Relaxed structures: In5GaAs4Sb2

In In5GaAs4Sb2, every Ga atom was replaced by B or Al. Each began in the structure of In5GaAs4Sb2, and the atoms and the lattice relaxed within its symmetry.

In5GaAs4Sb2 (P3m1), relaxed in PBEsol (our DFT code):
{"group": "P3m1", "cell": {"a": 4.358, "c": 21.413}, "sites": [["As", "1a", 0, 0, 0.8235], ["As", "1b", "1/3", "2/3", 0.5142], ["As", "1b", "1/3", "2/3", 0.9859], ["As", "1c", "2/3", "1/3", 0.6775], ["Ga", "1a", 0, 0, 0.7086], ["In", "1a", 0, 0, 0.2093], ["In", "1b", "1/3", "2/3", 0.392], ["In", "1b", "1/3", "2/3", 0.8625], ["In", "1c", "2/3", "1/3", 0.0255], ["In", "1c", "2/3", "1/3", 0.5541], ["Sb", "1a", 0, 0, 0.3396], ["Sb", "1c", "2/3", "1/3", 0.1573]]}

In5GaAs4Sb2 (P3m1), relaxed in SG4 (VASP):
{"group": "P3m1", "cell": {"a": 4.353, "c": 21.4}, "sites": [["As", "1a", 0, 0, 0.8234], ["As", "1b", "1/3", "2/3", 0.5145], ["As", "1b", "1/3", "2/3", 0.9857], ["As", "1c", "2/3", "1/3", 0.6778], ["Ga", "1a", 0, 0, 0.7085], ["In", "1a", 0, 0, 0.2093], ["In", "1b", "1/3", "2/3", 0.3924], ["In", "1b", "1/3", "2/3", 0.8623], ["In", "1c", "2/3", "1/3", 0.0252], ["In", "1c", "2/3", "1/3", 0.5544], ["Sb", "1a", 0, 0, 0.3396], ["Sb", "1c", "2/3", "1/3", 0.157]]}

In5GaAs4Sb2 (P3m1), relaxed in r2SCAN+SOC (our DFT code):
{"group": "P3m1", "cell": {"a": 4.375, "c": 21.507}, "sites": [["As", "1a", 0, 0, 0.8235], ["As", "1b", "1/3", "2/3", 0.5137], ["As", "1b", "1/3", "2/3", 0.9861], ["As", "1c", "2/3", "1/3", 0.6771], ["Ga", "1a", 0, 0, 0.7091], ["In", "1a", 0, 0, 0.2092], ["In", "1b", "1/3", "2/3", 0.3915], ["In", "1b", "1/3", "2/3", 0.8629], ["In", "1c", "2/3", "1/3", 0.0259], ["In", "1c", "2/3", "1/3", 0.5538], ["Sb", "1a", 0, 0, 0.3397], ["Sb", "1c", "2/3", "1/3", 0.1575]]}

In5GaAs4Sb2 (P3m1), relaxed in HISS (our DFT code):
{"group": "P3m1", "cell": {"a": 4.345, "c": 21.344}, "sites": [["As", "1a", 0, 0, 0.8239], ["As", "1b", "1/3", "2/3", 0.5133], ["As", "1b", "1/3", "2/3", 0.9866], ["As", "1c", "2/3", "1/3", 0.6767], ["Ga", "1a", 0, 0, 0.709], ["In", "1a", 0, 0, 0.2091], ["In", "1b", "1/3", "2/3", 0.3909], ["In", "1b", "1/3", "2/3", 0.8633], ["In", "1c", "2/3", "1/3", 0.0264], ["In", "1c", "2/3", "1/3", 0.5534], ["Sb", "1a", 0, 0, 0.3395], ["Sb", "1c", "2/3", "1/3", 0.1579]]}

In5GaAs4Sb2 (P3m1), relaxed in LDA (CP2K):
{"group": "P3m1", "cell": {"a": 4.328, "c": 21.247}, "sites": [["As", "1a", 0, 0, 0.8235], ["As", "1b", "1/3", "2/3", 0.5139], ["As", "1b", "1/3", "2/3", 0.9862], ["As", "1c", "2/3", "1/3", 0.6774], ["Ga", "1a", 0, 0, 0.7085], ["In", "1a", 0, 0, 0.2092], ["In", "1b", "1/3", "2/3", 0.3916], ["In", "1b", "1/3", "2/3", 0.8626], ["In", "1c", "2/3", "1/3", 0.0259], ["In", "1c", "2/3", "1/3", 0.5539], ["Sb", "1a", 0, 0, 0.3396], ["Sb", "1c", "2/3", "1/3", 0.1576]]}

In5BAs4Sb2 (P3m1), unstable to distortion according to a learned potential, relaxed in PBEsol (our DFT code):
{"group": "P3m1", "cell": {"a": 4.275, "c": 21.137}, "sites": [["As", "1a", 0, 0, 0.811], ["As", "1b", "1/3", "2/3", 0.5202], ["As", "1b", "1/3", "2/3", 0.9781], ["As", "1c", "2/3", "1/3", 0.688], ["B", "1a", 0, 0, 0.7143], ["In", "1a", 0, 0, 0.2093], ["In", "1b", "1/3", "2/3", 0.3972], ["In", "1b", "1/3", "2/3", 0.8535], ["In", "1c", "2/3", "1/3", 0.0206], ["In", "1c", "2/3", "1/3", 0.5634], ["Sb", "1a", 0, 0, 0.3408], ["Sb", "1c", "2/3", "1/3", 0.1536]]}

In5BAs4Sb2 (P3m1), unstable to distortion according to a learned potential, relaxed in SG4 (VASP):
{"group": "P3m1", "cell": {"a": 4.263, "c": 21.151}, "sites": [["As", "1a", 0, 0, 0.8106], ["As", "1b", "1/3", "2/3", 0.5206], ["As", "1b", "1/3", "2/3", 0.9775], ["As", "1c", "2/3", "1/3", 0.6886], ["B", "1a", 0, 0, 0.7138], ["In", "1a", 0, 0, 0.2095], ["In", "1b", "1/3", "2/3", 0.398], ["In", "1b", "1/3", "2/3", 0.8531], ["In", "1c", "2/3", "1/3", 0.0202], ["In", "1c", "2/3", "1/3", 0.5642], ["Sb", "1a", 0, 0, 0.3407], ["Sb", "1c", "2/3", "1/3", 0.1531]]}

In5BAs4Sb2 (P3m1), unstable to distortion according to a learned potential, relaxed in r2SCAN+SOC (our DFT code):
{"group": "P3m1", "cell": {"a": 4.303, "c": 21.189}, "sites": [["As", "1a", 0, 0, 0.8117], ["As", "1b", "1/3", "2/3", 0.5196], ["As", "1b", "1/3", "2/3", 0.9786], ["As", "1c", "2/3", "1/3", 0.6868], ["B", "1a", 0, 0, 0.7151], ["In", "1a", 0, 0, 0.2092], ["In", "1b", "1/3", "2/3", 0.3963], ["In", "1b", "1/3", "2/3", 0.854], ["In", "1c", "2/3", "1/3", 0.0212], ["In", "1c", "2/3", "1/3", 0.5623], ["Sb", "1a", 0, 0, 0.3409], ["Sb", "1c", "2/3", "1/3", 0.1542]]}

In5BAs4Sb2 (P3m1), unstable to distortion according to a learned potential, relaxed in HISS (our DFT code):
{"group": "P3m1", "cell": {"a": 4.267, "c": 21.039}, "sites": [["As", "1a", 0, 0, 0.8119], ["As", "1b", "1/3", "2/3", 0.5195], ["As", "1b", "1/3", "2/3", 0.9787], ["As", "1c", "2/3", "1/3", 0.6872], ["B", "1a", 0, 0, 0.7147], ["In", "1a", 0, 0, 0.2091], ["In", "1b", "1/3", "2/3", 0.3964], ["In", "1b", "1/3", "2/3", 0.8538], ["In", "1c", "2/3", "1/3", 0.0212], ["In", "1c", "2/3", "1/3", 0.5627], ["Sb", "1a", 0, 0, 0.3407], ["Sb", "1c", "2/3", "1/3", 0.1542]]}

In5BAs4Sb2 (P3m1), unstable to distortion according to a learned potential, relaxed in LDA (CP2K):
{"group": "P3m1", "cell": {"a": 4.248, "c": 20.96}, "sites": [["As", "1a", 0, 0, 0.8111], ["As", "1b", "1/3", "2/3", 0.52], ["As", "1b", "1/3", "2/3", 0.9784], ["As", "1c", "2/3", "1/3", 0.6879], ["B", "1a", 0, 0, 0.7143], ["In", "1a", 0, 0, 0.2092], ["In", "1b", "1/3", "2/3", 0.3966], ["In", "1b", "1/3", "2/3", 0.8536], ["In", "1c", "2/3", "1/3", 0.021], ["In", "1c", "2/3", "1/3", 0.5631], ["Sb", "1a", 0, 0, 0.3408], ["Sb", "1c", "2/3", "1/3", 0.154]]}

In5AlAs4Sb2 (P3m1), relaxed in PBEsol (our DFT code):
{"group": "P3m1", "cell": {"a": 4.358, "c": 21.394}, "sites": [["Al", "1a", 0, 0, 0.7084], ["As", "1a", 0, 0, 0.8231], ["As", "1b", "1/3", "2/3", 0.5144], ["As", "1b", "1/3", "2/3", 0.9858], ["As", "1c", "2/3", "1/3", 0.6782], ["In", "1a", 0, 0, 0.2092], ["In", "1b", "1/3", "2/3", 0.3921], ["In", "1b", "1/3", "2/3", 0.8624], ["In", "1c", "2/3", "1/3", 0.0253], ["In", "1c", "2/3", "1/3", 0.5543], ["Sb", "1a", 0, 0, 0.3397], ["Sb", "1c", "2/3", "1/3", 0.1572]]}

In5AlAs4Sb2 (P3m1), relaxed in SG4 (VASP):
{"group": "P3m1", "cell": {"a": 4.351, "c": 21.376}, "sites": [["Al", "1a", 0, 0, 0.7082], ["As", "1a", 0, 0, 0.8229], ["As", "1b", "1/3", "2/3", 0.5148], ["As", "1b", "1/3", "2/3", 0.9855], ["As", "1c", "2/3", "1/3", 0.6786], ["In", "1a", 0, 0, 0.2093], ["In", "1b", "1/3", "2/3", 0.3925], ["In", "1b", "1/3", "2/3", 0.862], ["In", "1c", "2/3", "1/3", 0.0249], ["In", "1c", "2/3", "1/3", 0.5547], ["Sb", "1a", 0, 0, 0.3397], ["Sb", "1c", "2/3", "1/3", 0.1568]]}

In5AlAs4Sb2 (P3m1), relaxed in r2SCAN+SOC (our DFT code):
{"group": "P3m1", "cell": {"a": 4.372, "c": 21.503}, "sites": [["Al", "1a", 0, 0, 0.709], ["As", "1a", 0, 0, 0.8231], ["As", "1b", "1/3", "2/3", 0.5139], ["As", "1b", "1/3", "2/3", 0.9859], ["As", "1c", "2/3", "1/3", 0.6778], ["In", "1a", 0, 0, 0.2091], ["In", "1b", "1/3", "2/3", 0.3916], ["In", "1b", "1/3", "2/3", 0.8628], ["In", "1c", "2/3", "1/3", 0.0256], ["In", "1c", "2/3", "1/3", 0.5541], ["Sb", "1a", 0, 0, 0.3397], ["Sb", "1c", "2/3", "1/3", 0.1574]]}

In5AlAs4Sb2 (P3m1), relaxed in HISS (our DFT code):
{"group": "P3m1", "cell": {"a": 4.343, "c": 21.271}, "sites": [["Al", "1a", 0, 0, 0.7089], ["As", "1a", 0, 0, 0.8237], ["As", "1b", "1/3", "2/3", 0.5129], ["As", "1b", "1/3", "2/3", 0.987], ["As", "1c", "2/3", "1/3", 0.677], ["In", "1a", 0, 0, 0.2088], ["In", "1b", "1/3", "2/3", 0.3895], ["In", "1b", "1/3", "2/3", 0.8638], ["In", "1c", "2/3", "1/3", 0.0275], ["In", "1c", "2/3", "1/3", 0.5527], ["Sb", "1a", 0, 0, 0.3397], ["Sb", "1c", "2/3", "1/3", 0.1585]]}

In5AlAs4Sb2 (P3m1), relaxed in LDA (CP2K):
{"group": "P3m1", "cell": {"a": 4.327, "c": 21.232}, "sites": [["Al", "1a", 0, 0, 0.7085], ["As", "1a", 0, 0, 0.8232], ["As", "1b", "1/3", "2/3", 0.5139], ["As", "1b", "1/3", "2/3", 0.9862], ["As", "1c", "2/3", "1/3", 0.6781], ["In", "1a", 0, 0, 0.2091], ["In", "1b", "1/3", "2/3", 0.3914], ["In", "1b", "1/3", "2/3", 0.8627], ["In", "1c", "2/3", "1/3", 0.0258], ["In", "1c", "2/3", "1/3", 0.554], ["Sb", "1a", 0, 0, 0.3396], ["Sb", "1c", "2/3", "1/3", 0.1575]]}
